Monoclinic AlV3O6 from first principles

AlV3O6 was derived from Al2O3 (C2/m) by replacing 75% of the Al by V in an ordered pattern.

r2SCAN: meta-GGA DFT (VASP), gave the structure
PBEsol: plane-wave DFT (VASP), relaxed for itself

Computing times, on virtual CPUs of a shared Intel Xeon server
Method | k-points | One run
r2SCAN (VASP) | 11×6×11 | 4.8 min on 16 CPUs
PBEsol (VASP) | 11×6×11 | 4.4 min on 8 CPUs
One run is the wall time to compute the 10-atom cell from scratch, at fixed geometry with those k-points, plus any analysis of its bands, orbitals and charges, which differs between methods.

The cell's proportions changed by 26% as it relaxed. r2SCAN often misses the gap of magnetic compounds like this one. The density of states is a broadened average over interpolated bands, and can be 20% or more from the value at the Fermi level itself. Bulk AlV3O6 was computed with parallel spins. At its relaxed geometry under PBEsol, one antiparallel start ends about 50 meV per magnetic atom higher, and no other order was tried.

The crystal is monoclinic (Cm). Its primitive cell in JSON:
{"lattice_angstrom": [[0.0, 2.8878, 0.0], [-1.47, 0.0, 6.3287], [5.4851, -1.4439, -0.2514]], "species": ["O", "O", "O", "O", "O", "O", "V", "V", "V", "Al"], "fractional": [[0.2078, 0.6355, 0.4156], [0.8001, 0.3472, 0.6002], [0.1587, 0.0368, 0.3173], [0.8453, 0.9822, 0.6907], [0.4756, 0.713, 0.9512], [0.5177, 0.2932, 0.0355], [0.1337, 0.3184, 0.2675], [0.8593, 0.6754, 0.7185], [0.6536, 0.8289, 0.3072], [0.3482, 0.1693, 0.6963]]}

Property | Method and value
Formation energy (eV/atom) | r2SCAN gives −2.790, PBEsol gives −2.482
Spin moment per atom (μB) | r2SCAN gives 0.60, PBEsol gives 0.54
Volume per atom (Å³) | r2SCAN gives 9.92, PBEsol gives 9.69
Density of states within 0.4 eV of E_F (states/eV per atom) | r2SCAN gives 0.33, PBEsol gives 0.48

It has no band gap in r2SCAN, and the states at the Fermi level are mainly V d. The hybrid HSE06 in the program VASP has no result, as it failed a test of convergence. PBEsol+DMFT in the program w2dynamics has no result, as it moved more charge than its fixed density allows.

At 0 K, the machine-learned potential SevenNet-0 finds almost no stiffness against one strain.